Monoclinic MgHg4Se2Te3 from first principles

This crystal was derived from CdHg4Se2Te3 (C2/m; itself made from HgTe by substitution) by replacing Cd by Mg.

Method
PBEsol: plane-wave DFT (VASP), gave the structure
SevenNet-0: machine-learned potential, relaxed for itself

Computing times, on virtual CPUs of a shared Intel Xeon server
Method | k-points | One run
PBEsol (VASP) | 9×9×9 | 3.1 min on 8 CPUs
r2SCAN (VASP) | 9×9×9 | 6.6 min on 16 CPUs
SevenNet-0 | n/a | under 1 s on 1 CPU
One run is the wall time to compute the 10-atom cell from scratch, at fixed geometry with those k-points, plus any analysis of its bands, orbitals and charges, which differs between methods.

A machine-learned potential finds that this structure, once disturbed, distorts and gains at least 64 meV per atom. The density of states is a broadened average over interpolated bands, and can be 20% or more from the value at the Fermi level itself.

Properties
Formation energy (eV/atom): PBEsol gives −0.241, SevenNet-0 gives −0.229
Volume per atom (Å³): PBEsol gives 25.31, SevenNet-0 gives 27.00
Density of states at E_F (states/eV per atom): PBEsol gives 0.45

It has no band gap in PBEsol, and the states at the Fermi level are mainly Te p and Se p.

Stability
At 0 K, SevenNet-0 finds it unstable, with imaginary vibration at the zone centre (down to 44i cm⁻¹).

Structure
The crystal is monoclinic (C2/m). Its primitive cell in JSON:
{"lattice_angstrom": [[0.0, -4.1215, 0.0], [-6.8558, 2.0607, -0.0664], [-1.9557, 2.0607, -8.9771]], "species": ["Se", "Se", "Mg", "Te", "Te", "Te", "Hg", "Hg", "Hg", "Hg"], "fractional": [[0.8976, 0.7139, 0.0814], [0.1024, 0.2861, 0.9186], [0.5, 0.0, 0.0], [0.6946, 0.1003, 0.2888], [0.3054, 0.8997, 0.7112], [0.5, 0.5, 0.5], [0.095, 0.8046, 0.3855], [0.3051, 0.4241, 0.1861], [0.6949, 0.5759, 0.8139], [0.905, 0.1954, 0.6145]]}